Relaxed structures: BiSeI

Films of BiSeI with (010) faces were cut to different thicknesses. Each has the bulk's composition, and bare surfaces. The in-plane lattice was held at the bulk's, and all atoms relaxed.

BiSeI (Pnma), relaxed in PBE (GPAW):
{"group": "Pnma", "cell": {"a": 8.807, "b": 4.252, "c": 12.064}, "sites": [["Bi", "4c", 0.1037, 0.75, 0.8763], ["I", "4c", 0.0427, 0.75, 0.2971], ["Se", "4c", 0.1797, 0.25, 0.0291]]}

The (010) surface of BiSeI (Pnma), 4.2 Å film, relaxed in PBE (GPAW):
12
Lattice="12.0612 0 0 0 8.8088 0 0 0 15.1032" pbc="T T F"
Se 6.472 3.257 6.047
Se 11.619 7.661 6.047
I 3.65 0.378 6.185
I 2.381 4.782 6.185
Bi 10.484 0.998 7.343
Bi 7.608 5.402 7.343
Bi 4.453 3.406 7.76
Bi 1.578 7.811 7.76
I 9.68 4.027 8.918
I 8.412 8.431 8.918
Se 0.442 1.148 9.057
Se 5.589 5.552 9.057

The (010) surface of BiSeI (Pnma), 6.3 Å film, relaxed in PBE (GPAW):
18
Lattice="12.0612 0 0 0 8.8088 0 0 0 17.2064" pbc="T T F"
Se 6.275 2.737 6.478
Se 11.817 7.141 6.478
Bi 10.765 0.646 6.621
I 3.312 0.694 6.558
I 2.719 5.099 6.558
Bi 7.327 5.05 6.621
I 8.425 0.181 8.603
Se 0.39 1.476 8.603
Bi 4.265 3.206 8.603
I 9.667 4.585 8.603
Se 5.641 5.88 8.603
Bi 1.765 7.61 8.603
Bi 10.765 0.646 10.585
I 3.312 0.694 10.648
I 2.719 5.099 10.648
Bi 7.327 5.05 10.585
Se 6.275 2.737 10.728
Se 11.817 7.141 10.728

The (010) surface of BiSeI (Pnma), 8.4 Å film, relaxed in PBE (GPAW):
24
Lattice="12.0612 0 0 0 8.8088 0 0 0 19.3096" pbc="T T F"
Se 6.21 3.626 6.092
Se 11.882 8.03 6.092
I 3.816 0.911 6.79
Bi 10.717 1.495 6.848
I 2.214 5.316 6.79
Bi 7.375 5.9 6.848
Bi 4.517 3.725 8.208
Bi 1.514 8.13 8.208
I 8.408 0.313 8.257
I 9.683 4.718 8.257
Se 0.275 1.851 8.953
Se 5.755 6.255 8.953
Se 6.306 2.554 10.357
Se 11.786 6.958 10.357
Bi 10.547 0.679 11.101
I 2.378 4.091 11.053
Bi 7.545 5.083 11.101
I 3.653 8.496 11.053
Bi 4.686 2.909 12.461
I 9.847 3.493 12.52
Bi 1.345 7.313 12.461
I 8.245 7.897 12.52
Se 0.179 0.779 13.217
Se 5.851 5.183 13.217
